Tetragonal BaSr2SnO from first principles

BaSr2SnO was modelled from Ba3SnO (Pm-3m) by replacing 66.7% of the Ba by Sr in an ordered pattern.

Method
r2SCAN: meta-GGA DFT (our DFT code), gave the structure
PBEsol: plane-wave DFT (VASP), relaxed for itself
SevenNet-0: machine-learned potential, relaxed for itself
LDA: plane-wave DFT (our DFT code), relaxed for itself

Computing times, on virtual CPUs of a shared AMD EPYC server
Method | k-points | One run
r2SCAN (our DFT code) | 5×5×5 | 18 s on 1 CPU
r2SCAN (VASP) | 5×5×5 | not given
PBEsol (VASP) | 5×5×5 | not given
LDA (our DFT code) | 5×5×5 | 7.4 s on 1 CPU
MS0 (VASP) | 5×5×5 | not given
SevenNet-0 | n/a | under 1 s on 1 CPU
One run is the wall time to compute the 5-atom cell from scratch, at fixed geometry with those k-points, plus any analysis of its bands, orbitals and charges, which differs between methods.

Structure
{"space_group": "P4/mmm (No. 123)", "abc_angstrom": [5.221, 5.221, 5.354], "angles": [90, 90, 90], "sites": [["O", "1d", 0.5, 0.5, 0.5], ["Sn", "1a", 0, 0, 0], ["Sr", "2e", 0, 0.5, 0.5], ["Ba", "1c", 0.5, 0.5, 0]]}

Stability
At 0 K, r2SCAN finds no imaginary vibration at the zone centre. Its r2SCAN energy of mixing from Ba3SnO and Sr3SnO in the Pm-3m structure is +28 meV/atom.

Properties
Formation energy (eV/atom): r2SCAN gives −1.646, PBEsol gives −1.541, SevenNet-0 gives −1.505, LDA gives −1.661
Volume per atom (Å³): r2SCAN gives 29.19, PBEsol gives 28.22, SevenNet-0 gives 29.80, LDA gives 27.10
Bulk modulus (GPa): PBEsol gives 46, SevenNet-0 gives 42, LDA gives 51
Shear modulus (GPa): PBEsol gives 33, SevenNet-0 gives 20, LDA gives 35
Debye temperature from elasticity (K): PBEsol gives 272, SevenNet-0 gives 217, LDA gives 279

It has no band gap in r2SCAN. The hybrid HSE06 in our DFT code has no result, as its electronic state failed the program's own checks. The hybrid HISS in our DFT code has no result, as its electronic state failed the program's own checks.